Relaxed structures: NbSbO5

In NbSbO5, every Sb atom was replaced by P, As or Bi. Each began in the structure of NbSbO5, and the atoms and the lattice relaxed within its symmetry.

NbPO5 (Cc), relaxed in PBE (Quantum ESPRESSO) (doubtful: the cell's symmetry or starting geometry may have kept it from a lower structure):
{"group": "Cc", "cell": {"a": 12.159, "b": 5.563, "c": 5.19, "beta": 106.82}, "sites": [["Nb", "4a", 0.3618, 0.2398, 0.2397], ["O", "4a", 0.0171, 0.2132, 0.7526], ["O", "4a", 0.1091, 0.425, 0.5004], ["O", "4a", 0.2003, 0.1465, 0.0156], ["O", "4a", 0.2867, 0.47, 0.8683], ["O", "4a", 0.3796, 0.0772, 0.5489], ["P", "4a", 0.1454, 0.3591, 0.8246]]}

NbPO5 (Cc), held on the lattice of NbSbO5, relaxed in PBE (Quantum ESPRESSO):
{"group": "Cc", "cell": {"a": 13.1, "b": 4.891, "c": 5.516, "beta": 102.99}, "sites": [["Nb", "4a", 0.1418, 0.2353, 0.3893], ["O", "4a", 0.1058, 0.4277, 0.6378], ["O", "4a", 0.178, 0.0839, 0.0588], ["O", "4a", 0.2969, 0.3556, 0.5298], ["O", "4a", 0.3934, 0.0068, 0.3485], ["O", "4a", 0.4901, 0.3573, 0.6827], ["P", "4a", 0.394, 0.1811, 0.6031]]}
